Computed properties of Cd6Hg2SeSTe6 (R3m)

Cd6Hg2SeSTe6 was modelled from Cd3HgSeTe3 (R3m; itself made from CdTe by substitution) by replacing 50% of the Se by S in an ordered pattern.

Structure relaxed by LDA in the program VASP. Also run on that structure: the hybrid HSE03 (VASP). Relaxed separately: the machine-learned potential PET-MAD-S 1.6.

Computing times, on virtual CPUs of a shared server
Method | k-points | One run
LDA (VASP) | 3×3×3 | not given
GLLB-SC (GPAW) | 3×3×3 | 4 min on 2 CPUs
HSE03 (VASP) | 2×2×2 | not given
PET-MAD-S 1.6 | n/a | under 1 s on 1 CPU
One run is the wall time to compute the 16-atom cell from scratch, at fixed geometry with those k-points, plus any analysis of its bands, orbitals and charges, which differs between methods.

Spin-orbit coupling is left out of the properties listed below, though the crystal holds Hg and Te. The formation energy's elemental references include the S8 molecule.

The crystal is trigonal (R3m). Its primitive cell in extended XYZ format, in Å:
16
Lattice="4.4622 -2.5763 7.2531 -4.4622 -2.5763 7.2531 0 -5.1525 -7.2531" pbc="T T T"
S 0 -5.153 6.316
Se 0 -5.153 -4.575
Cd 0 -2.777 7.22
Cd 0 -2.705 -3.63
Cd -2.057 -6.34 7.22
Cd -2.119 -6.376 -3.63
Cd 2.057 -6.34 7.22
Cd 2.119 -6.376 -3.63
Te -2.265 -3.845 2.739
Te 2.182 -6.412 -0.872
Te 2.265 -3.845 2.739
Te -2.182 -6.412 -0.872
Te 0 -7.768 2.739
Te 0 -2.633 -0.872
Hg 0 -5.153 14.474
Hg 0 -5.153 3.676

Band gap (eV): LDA gives 0.12, HSE03 gives 0.93
Formation energy (eV/atom): LDA gives −0.331, PET-MAD-S 1.6 gives −0.513
Volume per atom (Å³): LDA gives 31.27, PET-MAD-S 1.6 gives 33.18
Bulk modulus (GPa): PET-MAD-S 1.6 gives 40

The LDA gap is so narrow that the bands may be crossed or inverted.

At 0 K, PET-MAD-S 1.6 finds no imaginary vibration at the zone centre.